GaAl2BAs4 (Imm2)

This crystal was modelled from GaAl2BN4 (Imm2; itself made from BN by substitution) by replacing N by As.

Structure relaxed by r2SCAN in the program VASP. Relaxed separately: PBEsol (VASP) and the machine-learned potential PET-OMat-S.

Computing times, on virtual CPUs of a shared Intel Xeon server
Method | k-points | One run
r2SCAN (VASP) | 10×10×10 | 3.7 min on 6 CPUs
PBEsol (VASP) | 10×10×10 | 3.3 min on 2 CPUs
mTASK (VASP) | 10×10×10 | 4.8 min on 4 CPUs
HSE06 (VASP) | 6×6×6 | 44 min on 16 CPUs
PET-OMat-S | n/a | under 1 s on 1 CPU
One run is the wall time to compute the 8-atom cell from scratch, at fixed geometry with those k-points, plus any analysis of its bands, orbitals and charges, which differs between methods.

A machine-learned potential finds that this structure, once disturbed, distorts and gains at least 172 meV per atom. The density of states is a broadened average over interpolated bands, and can be 20% or more from the value at the Fermi level itself.

Method | Formation energy (eV/atom) | Volume per atom (Å³) | Density of states at E_F (states/eV per atom)
r2SCAN | 0.037 | 20.78 | 0.30
PBEsol | 0.136 | 20.36 | 0.42
PET-OMat-S | 0.104 | 21.21 | n/a

It has no band gap in r2SCAN.

At 0 K, PET-OMat-S finds it unstable, with imaginary vibration at the zone centre (down to 91i cm⁻¹). In r2SCAN it is unstable against its elements.

The crystal is orthorhombic (Imm2). Its primitive cell in extended XYZ format, in Å:
8
Lattice="-4.0076 0 0 0 0 -6.4672 2.0038 -6.4143 -3.2336" pbc="T T T"
B 0 0 -3.827
As 0 -3.7 -4.614
As -2.004 0 -4.703
As -2.004 -2.715 -1.381
As 0 0 -1.931
Al -2.004 -2.595 -3.826
Al 0 -3.819 -7.059
Ga -2.004 0 -0.683